Relaxed structures: BiVTe4

Biaxial strain was applied to BiVTe4 in the (001) plane. Positive strain is tensile. Indices refer to the conventional cell of the ordered crystal (P2/m). The atoms and the rest of the lattice relaxed, so that the only stress is the imposed one.

BiVTe4 (P2/m), spin-polarized, unstable to distortion according to a learned potential, relaxed in PBEsol (VASP):
{"group": "P2/m", "cell": {"a": 5.983, "b": 3.786, "c": 7.607, "beta": 94.59}, "sites": [["Bi", "1f", 0, 0.5, 0.5], ["Te", "2m", 0.2837, 0, 0.2872], ["Te", "2n", 0.26, 0.5, 0.865], ["V", "1a", 0, 0, 0]]}

BiVTe4 (P2/m), -1.2% biaxial strain in the (001) plane, spin-polarized, relaxed in PBEsol (VASP):
{"group": "P2/m", "cell": {"a": 5.911, "b": 3.74, "c": 7.667, "beta": 94.99}, "sites": [["Bi", "1f", 0, 0.5, 0.5], ["Te", "2m", 0.2867, 0, 0.2865], ["Te", "2n", 0.2619, 0.5, 0.8645], ["V", "1a", 0, 0, 0]]}

BiVTe4 (P2/m), -2.4% biaxial strain in the (001) plane, spin-polarized, relaxed in PBEsol (VASP):
{"group": "P2/m", "cell": {"a": 5.839, "b": 3.694, "c": 7.737, "beta": 95.51}, "sites": [["Bi", "1f", 0, 0.5, 0.5], ["Te", "2m", 0.2894, 0, 0.2861], ["Te", "2n", 0.2635, 0.5, 0.8645], ["V", "1a", 0, 0, 0]]}

BiVTe4 (P2/m), -3.6% biaxial strain in the (001) plane, spin-polarized, relaxed in PBEsol (VASP):
{"group": "P2/m", "cell": {"a": 5.767, "b": 3.649, "c": 7.815, "beta": 96.06}, "sites": [["Bi", "1f", 0, 0.5, 0.5], ["Te", "2m", 0.292, 0, 0.2856], ["Te", "2n", 0.2651, 0.5, 0.8645], ["V", "1a", 0, 0, 0]]}

BiVTe4 (P2/m), -3.6% biaxial strain in the (001) plane, other dimensions held, spin-polarized, relaxed in PBEsol (VASP):
{"group": "P2/m", "cell": {"a": 5.768, "b": 3.649, "c": 7.605, "beta": 94.42}, "sites": [["Bi", "1f", 0, 0.5, 0.5], ["Te", "2m", 0.2949, 0, 0.2848], ["Te", "2n", 0.2674, 0.5, 0.8609], ["V", "1a", 0, 0, 0]]}
